Relaxed structures: PbO2

In PbO2, a fraction x of the Pb atoms was replaced by Zr. Every composition used one cell of 12 atoms with 4 of these sites, and the atoms and the lattice relaxed.

PbO2 (started in I41/amd), relaxed in MS1 (VASP):
{"group": "Fddd", "origin": 2, "cell": {"a": 6.036, "b": 6.04, "c": 10.831}, "sites": [["O", "16g", 0.125, 0.125, 0.3266], ["Pb", "8a", 0.125, 0.125, 0.125]]}

ZrPb3O8 (C222), relaxed in PBEsol (our DFT code):
{"group": "C222", "cell": {"a": 5.825, "b": 11.079, "c": 5.827}, "sites": [["O", "4g", 0, 0.1929, 0], ["O", "4h", 0, 0.3028, 0.5], ["O", "8l", 0.2434, 0.0496, 0.243], ["Pb", "2c", 0, 0.5, 0.5], ["Pb", "4k", 0.25, 0.25, 0.2477], ["Zr", "2a", 0, 0, 0]]}

ZrPb3O8 (C222), relaxed in HSE06 (our DFT code):
{"group": "C222", "cell": {"a": 5.791, "b": 10.981, "c": 5.792}, "sites": [["O", "4g", 0, 0.198, 0], ["O", "4h", 0, 0.3049, 0.5], ["O", "8l", 0.245, 0.4505, 0.2554], ["Pb", "2a", 0, 0, 0], ["Pb", "4k", 0.25, 0.25, 0.2517], ["Zr", "2c", 0, 0.5, 0.5]]}

ZrPbO4 (started in I-4m2), relaxed in MS1 (VASP):
{"group": "F222", "cell": {"a": 5.7, "b": 5.707, "c": 11.418}, "sites": [["O", "8g", 0, 0, 0.2989], ["O", "8h", 0.25, 0.25, 0.06], ["Pb", "4b", 0, 0, 0.5], ["Zr", "4c", 0.25, 0.25, 0.25]]}

ZrPbO4 (I-4m2), relaxed in HSE06 (our DFT code):
{"group": "I-4m2", "cell": {"a": 4.011, "c": 11.205}, "sites": [["O", "4e", 0, 0, 0.2996], ["O", "4f", 0, 0.5, 0.0574], ["Pb", "2b", 0, 0, 0.5], ["Zr", "2c", 0, 0.5, 0.25]]}

Zr3PbO8 (C222), relaxed in PBEsol (our DFT code):
{"group": "C222", "cell": {"a": 5.677, "b": 10.942, "c": 5.678}, "sites": [["O", "4g", 0, 0.3018, 0], ["O", "4h", 0, 0.2034, 0.5], ["O", "8l", 0.2451, 0.446, 0.2442], ["Pb", "2d", 0, 0, 0.5], ["Zr", "2b", 0, 0.5, 0], ["Zr", "4k", 0.25, 0.25, 0.2467]]}

Zr3PbO8 (C222), relaxed in HSE06 (our DFT code):
{"group": "C222", "cell": {"a": 5.674, "b": 10.896, "c": 5.675}, "sites": [["O", "4g", 0, 0.3016, 0], ["O", "4h", 0, 0.2025, 0.5], ["O", "8l", 0.2463, 0.4471, 0.2455], ["Pb", "2d", 0, 0, 0.5], ["Zr", "2b", 0, 0.5, 0], ["Zr", "4k", 0.25, 0.25, 0.2473]]}

ZrO2 (started in I41/amd), relaxed in MS1 (VASP):
{"group": "Fddd", "origin": 2, "cell": {"a": 5.666, "b": 5.667, "c": 10.802}, "sites": [["O", "16g", 0.125, 0.125, 0.3253], ["Zr", "8a", 0.125, 0.125, 0.125]]}
